Computed properties of Hg4S2SeTe (C2/m)

This crystal was built from Pb4S2SeTe (C2/m; itself made from Pb2SSe by substitution) by replacing Pb by Hg.

The geometry is from r2SCAN (our DFT code, 500 eV cutoff) under symmetry constraints. Single-point runs followed with the hybrid HSE06 (our DFT code). Values from PBEsol (our DFT code) and the machine-learned potential PET-OMat-S follow a separate relaxation.

Computing times, on virtual CPUs of a shared Intel Xeon server
Method | k-points | One run
r2SCAN (our DFT code) | 8×8×5 | 7.1 min on 4 CPUs
r2SCAN (VASP) | 8×8×5 | not given
PBEsol (our DFT code) | 8×8×5 | 4.6 min on 2 CPUs
TM (VASP) | 8×8×5 | not given
r2SCAN+SOC (our DFT code) | 8×8×5 | 4.9 min on 4 CPUs
HSE06 (our DFT code) | 8×8×5 | 3.9 min on 12 CPUs
PET-OMat-S | n/a | under 1 s on 1 CPU
One run is the wall time to compute the 8-atom cell from scratch, at fixed geometry with those k-points, plus any analysis of its bands, orbitals and charges, which differs between methods.

A machine-learned potential finds that this structure, once disturbed, distorts and gains at least 125 meV per atom. The formation energy's elemental references include the S8 molecule. HSE06 tends to make a metal's bands too wide and its moments too large, so a GGA is often nearer to measurement. The density of states is a broadened average over interpolated bands, and can be 20% or more from the value at the Fermi level itself.

The crystal is monoclinic (C2/m). Its primitive cell in extended XYZ format, in Å:
8
Lattice="6.7536 -2.0074 0.0205 6.7536 2.0074 0.0205 -1.2072 0 6.9467" pbc="T T T"
S 2.512 0 5.278
S 9.788 0 1.71
Se 0 0 0
Te 6.15 0 3.494
Hg 10.892 0 4.468
Hg 7.419 0 6.205
Hg 4.881 0 0.782
Hg 1.408 0 2.519

Method | Formation energy (eV/atom) | Volume per atom (Å³) | Bulk modulus (GPa) | Density of states at E_F (states/eV per atom)
r2SCAN | −0.069 | 23.56 | n/a | 0.42
HSE06 | n/a | n/a | n/a | 0.30
PBEsol | −0.072 | 22.61 | n/a | 0.44
PET-OMat-S | 0.021 | 24.35 | 51 | n/a

It has no band gap in r2SCAN, and the states at the Fermi level are mainly Te p, S p and Se p. It has none in HSE06 either.

At 0 K, PET-OMat-S finds it unstable, with imaginary vibration at the zone centre (down to 105i cm⁻¹).